Relaxed structures: BaZrO3

Biaxial strain was applied to BaZrO3 in the (001) plane. Positive strain is tensile. The atoms and the rest of the lattice relaxed, so that the only stress is the imposed one.

BaZrO3 (Pm-3m), -0.75% biaxial strain in the (001) plane, relaxed in PBE (VASP):
{"group": "P4/mmm", "cell": {"a": 4.204, "c": 4.254}, "sites": [["Ba", "1a", 0, 0, 0], ["O", "1c", 0.5, 0.5, 0], ["O", "2e", 0, 0.5, 0.5], ["Zr", "1d", 0.5, 0.5, 0.5]]}

BaZrO3 (Pm-3m), -1.5% biaxial strain in the (001) plane, relaxed in PBE (VASP):
{"group": "P4/mmm", "cell": {"a": 4.172, "c": 4.273}, "sites": [["Ba", "1a", 0, 0, 0], ["O", "1c", 0.5, 0.5, 0], ["O", "2e", 0, 0.5, 0.5], ["Zr", "1d", 0.5, 0.5, 0.5]]}

BaZrO3 (Pm-3m), -2.25% biaxial strain in the (001) plane, relaxed in PBE (VASP):
{"group": "P4/mmm", "cell": {"a": 4.141, "c": 4.292}, "sites": [["Ba", "1a", 0, 0, 0], ["O", "1c", 0.5, 0.5, 0], ["O", "2e", 0, 0.5, 0.5], ["Zr", "1d", 0.5, 0.5, 0.5]]}

BaZrO3 (Pm-3m), -2.25% biaxial strain in the (001) plane, other dimensions held, relaxed in PBE (VASP):
{"group": "P4/mmm", "cell": {"a": 4.141, "c": 4.236}, "sites": [["Ba", "1a", 0, 0, 0], ["O", "1c", 0.5, 0.5, 0], ["O", "2e", 0, 0.5, 0.5], ["Zr", "1d", 0.5, 0.5, 0.5]]}
